Relaxed structures: NaSnN

In NaSnN, one Sn atom in 8 was replaced by In or Sb. All runs used one cell of 24 atoms, in which the atoms and the lattice relaxed.

NaSnN (P63mc), relaxed in r2SCAN (VASP):
{"group": "P6_3mc", "cell": {"a": 3.333, "c": 10.862}, "sites": [["N", "2b", "1/3", "2/3", 0.4004], ["Na", "2b", "1/3", "2/3", 0.7559], ["Sn", "2a", 0, 0, 0.499]]}

In substituting for Sn in NaSnN (P63mc), 1 in 8, spin-polarized, relaxed in r2SCAN (VASP):
{"group": "P3m1", "cell": {"a": 6.698, "c": 10.845}, "sites": [["In", "1a", 0, 0, 0.015], ["N", "1b", "1/3", "2/3", 0.0984], ["N", "1c", "2/3", "1/3", 0.5987], ["N", "3d", 0.1664, 0.3327, 0.5993], ["N", "3d", 0.3435, 0.1717, 0.0988], ["Na", "1b", "1/3", "2/3", 0.7445], ["Na", "1c", "2/3", "1/3", 0.2434], ["Na", "3d", 0.1674, 0.3349, 0.2433], ["Na", "3d", 0.3354, 0.1677, 0.7434], ["Sn", "1a", 0, 0, 0.5006], ["Sn", "3d", 0.0002, 0.5001, 0.5007], ["Sn", "3d", 0.5001, 0.0002, 0.0001]]}

In substituting for Sn in NaSnN (P63mc), 1 in 8, spin-polarized, relaxed in PBEsol (VASP):
{"group": "P3m1", "cell": {"a": 6.676, "c": 10.865}, "sites": [["In", "1a", 0, 0, 0.0152], ["N", "1b", "1/3", "2/3", 0.0977], ["N", "1c", "2/3", "1/3", 0.5983], ["N", "3d", 0.1664, 0.3328, 0.5991], ["N", "3d", 0.3435, 0.1718, 0.0983], ["Na", "1b", "1/3", "2/3", 0.7455], ["Na", "1c", "2/3", "1/3", 0.2441], ["Na", "3d", 0.1684, 0.3367, 0.2442], ["Na", "3d", 0.3365, 0.1682, 0.7443], ["Sn", "1a", 0, 0, 0.5003], ["Sn", "3d", 0.0004, 0.5002, 0.5002], ["Sn", "3d", 0.5001, 0.0002, 0.9992]]}

Sb substituting for Sn in NaSnN (P63mc), 1 in 8, relaxed in r2SCAN (VASP):
{"group": "P3m1", "cell": {"a": 6.667, "c": 10.877}, "sites": [["N", "1b", "1/3", "2/3", 0.0996], ["N", "1c", "2/3", "1/3", 0.599], ["N", "3d", 0.1663, 0.3327, 0.5999], ["N", "3d", 0.328, 0.164, 0.1003], ["Na", "1b", "1/3", "2/3", 0.7425], ["Na", "1c", "2/3", "1/3", 0.2439], ["Na", "3d", 0.1678, 0.3356, 0.2468], ["Na", "3d", 0.3341, 0.1671, 0.7429], ["Sb", "1a", 0, 0, 0.006], ["Sn", "1a", 0, 0, 0.5007], ["Sn", "3d", 0.0003, 0.5002, 0.5008], ["Sn", "3d", 0.0045, 0.5022, 0.9978]]}

Sb substituting for Sn in NaSnN (P63mc), 1 in 8, relaxed in PBEsol (VASP):
{"group": "P3m1", "cell": {"a": 6.65, "c": 10.961}, "sites": [["N", "1b", "1/3", "2/3", 0.0991], ["N", "1c", "2/3", "1/3", 0.5979], ["N", "3d", 0.1664, 0.3328, 0.5991], ["N", "3d", 0.3283, 0.1641, 0.1002], ["Na", "1b", "1/3", "2/3", 0.7421], ["Na", "1c", "2/3", "1/3", 0.2461], ["Na", "3d", 0.1686, 0.3372, 0.248], ["Na", "3d", 0.3352, 0.1676, 0.742], ["Sb", "1a", 0, 0, 0.0075], ["Sn", "1a", 0, 0, 0.5004], ["Sn", "3d", 0.0007, 0.5003, 0.5002], ["Sn", "3d", 0.0031, 0.5015, 0.9984]]}
